Relaxed structures: V5Ru3

In V5Ru3, a fraction x of the Ru atoms was replaced by Fe. Every composition used one cell of 8 atoms with 3 of these sites, and the atoms and the lattice relaxed.

V5Ru3 (Cmmm), relaxed in HSE06:
{"group": "Cmmm", "cell": {"a": 5.923, "b": 8.378, "c": 4.191}, "sites": [["Ru", "2b", 0, 0.5, 0], ["Ru", "4j", 0, 0.252, 0.5], ["V", "2a", 0, 0, 0], ["V", "4e", 0.25, 0.25, 0], ["V", "4h", 0.2431, 0, 0.5]]}

V5Ru3 (Cmmm), relaxed in HSE12:
{"group": "Cmmm", "cell": {"a": 5.906, "b": 8.368, "c": 4.185}, "sites": [["Ru", "2b", 0, 0.5, 0], ["Ru", "4j", 0, 0.2521, 0.5], ["V", "2a", 0, 0, 0], ["V", "4e", 0.25, 0.25, 0], ["V", "4h", 0.2429, 0, 0.5]]}

V5FeRu2 (Cmmm), relaxed in PBEsol:
{"group": "Cmmm", "cell": {"a": 5.863, "b": 8.28, "c": 4.141}, "sites": [["Fe", "2b", 0, 0.5, 0], ["Ru", "4j", 0, 0.2544, 0.5], ["V", "2a", 0, 0, 0], ["V", "4e", 0.25, 0.25, 0], ["V", "4h", 0.2483, 0, 0.5]]}

V5FeRu2 (Cmmm), relaxed in HSE06:
{"group": "Cmmm", "cell": {"a": 5.867, "b": 8.286, "c": 4.151}, "sites": [["Fe", "2b", 0, 0.5, 0], ["Ru", "4j", 0, 0.2545, 0.5], ["V", "2a", 0, 0, 0], ["V", "4e", 0.25, 0.25, 0], ["V", "4h", 0.248, 0, 0.5]]}

V5FeRu2 (Cmmm), relaxed in HSE12:
{"group": "Cmmm", "cell": {"a": 5.855, "b": 8.281, "c": 4.147}, "sites": [["Fe", "2b", 0, 0.5, 0], ["Ru", "4j", 0, 0.2545, 0.5], ["V", "2a", 0, 0, 0], ["V", "4e", 0.25, 0.25, 0], ["V", "4h", 0.2475, 0, 0.5]]}

V5Fe2Ru (Cmmm), spin-polarized, relaxed in PBEsol:
{"group": "Cmmm", "cell": {"a": 5.83, "b": 8.166, "c": 4.072}, "sites": [["Fe", "4j", 0, 0.2513, 0.5], ["Ru", "2b", 0, 0.5, 0], ["V", "2a", 0, 0, 0], ["V", "4e", 0.25, 0.25, 0], ["V", "4h", 0.2429, 0, 0.5]]}

V5Fe3 (Cmmm), spin-polarized, relaxed in PBEsol:
{"group": "Cmmm", "cell": {"a": 5.718, "b": 8.049, "c": 4.032}, "sites": [["Fe", "2b", 0, 0.5, 0], ["Fe", "4j", 0, 0.255, 0.5], ["V", "2a", 0, 0, 0], ["V", "4e", 0.25, 0.25, 0], ["V", "4h", 0.2498, 0, 0.5]]}
